Orthorhombic MgTa2Se6 from first principles

MgTa2Se6 was built from ZnTa2O6 (Imm2) by replacing Zn by Mg, then replacing O by Se.

How was it computed?
Structure relaxed by r2SCAN in our DFT code. Relaxed separately: PBEsol (our DFT code) and the machine-learned potential MACE-MPA-0.

Computing times, on virtual CPUs of a shared Intel Xeon server
Method | k-points | One run
r2SCAN (our DFT code) | 6×6×6 | 3 min on 2 CPUs
PBEsol (our DFT code) | 6×6×6 | 5.8 min on 1 CPU
r2SCAN+rVV10 (VASP) | 6×6×6 | not given
r2SCAN-L (VASP) | 6×6×6 | not given
PBE0 (our DFT code) | 3×3×3 | 2.6 min on 2 CPUs
HSE06 (our DFT code) | 3×3×3 | 2.1 min on 2 CPUs
MACE-MPA-0 | n/a | under 1 s on 1 CPU
One run is the wall time to compute the 9-atom cell from scratch, at fixed geometry with those k-points, plus any analysis of its bands, orbitals and charges, which differs between methods. Semilocal runs correct the energies, forces and stresses of PBE0 (our DFT code) and HSE06 (our DFT code) for a coarse k-mesh, and a single run's time leaves them out.

A machine-learned potential finds that this structure, once disturbed, distorts and gains at least 7 meV per atom.

Where are the atoms?
Orthorhombic, Imm2 (No. 44), with a = 7.183 Å, b = 9.514 Å, c = 6.601 Å
Se 2a (0, 0, 0.387), 2b (1/2, 0, 0.186), 8e (0.262, 0.327, 0.307)
Mg 2a (0, 0, 0.997)
Ta 4d (0, 0.260, 0.529)

Mg has 5 Se at 2.57 to 2.68 Å; Ta has 6 Se at 2.47 to 2.65 Å.

What does the calculation predict?
Property | Method and value
Formation energy (eV/atom) | r2SCAN gives −0.759, PBEsol gives −0.608, MACE-MPA-0 gives −0.592
Volume per atom (Å³) | r2SCAN gives 25.06, PBEsol gives 24.30, MACE-MPA-0 gives 24.87
Bulk modulus (GPa) | MACE-MPA-0 gives 46
Highest TO phonon at Γ (cm⁻¹) | r2SCAN gives 279, PBEsol gives 282, MACE-MPA-0 gives 251

It has no band gap in r2SCAN.

What is known of its stability?
At 0 K, r2SCAN finds it unstable, with imaginary vibration at the zone centre (down to 49i cm⁻¹).